Computed properties of CoNiAsI (P3m1)

CoNiAsI was built from CoNiPBr (P3m1; itself made from CoO by substitution) by replacing Br by I, then replacing P by As.

rev-vdW-DF2: plane-wave DFT (VASP), gave the structure

Computing times, on virtual CPUs of a shared server
Method | k-points | One run
rev-vdW-DF2 (VASP) | 11×11×5 | 2.3 min on 1 CPU
rSCAN (VASP) | 11×11×5 | 16 min on 1 CPU
One run is the wall time to compute the 4-atom cell from scratch, at fixed geometry with those k-points, plus any analysis of its bands, orbitals and charges, which differs between methods.

The density of states is a broadened average over interpolated bands, and can be 20% or more from the value at the Fermi level itself. The properties listed below are for a state with no moment on Co or Ni. The formation energy's elemental references include the I2 molecule. The Fermi velocity is from interpolated bands, which at times puts it 10 to 20% too low.

data_CoNiAsI
_symmetry_space_group_name_H-M 'P3m1'
_symmetry_Int_Tables_number 156
_cell_length_a 3.788
_cell_length_b 3.788
_cell_length_c 6.551
_cell_angle_alpha 90
_cell_angle_beta 90
_cell_angle_gamma 120
loop_
_atom_site_label
_atom_site_fract_x
_atom_site_fract_y
_atom_site_fract_z
As1 0.3333 0.6667 0.4341
Co1 0.3333 0.6667 0.0873
Ni1 0.6667 0.3333 0.3155
I1 0.6667 0.3333 0.9132

Property | rev-vdW-DF2
Formation energy (eV/atom) | 0.034
Volume per atom (Å³) | 20.35
Density of states at E_F (states/eV per atom) | 0.87
Mean Fermi velocity (10⁵ m/s) | 3.1

It has no band gap in rev-vdW-DF2, and the states at the Fermi level are mainly Co d and Ni d.

In rev-vdW-DF2 it is unstable against its elements.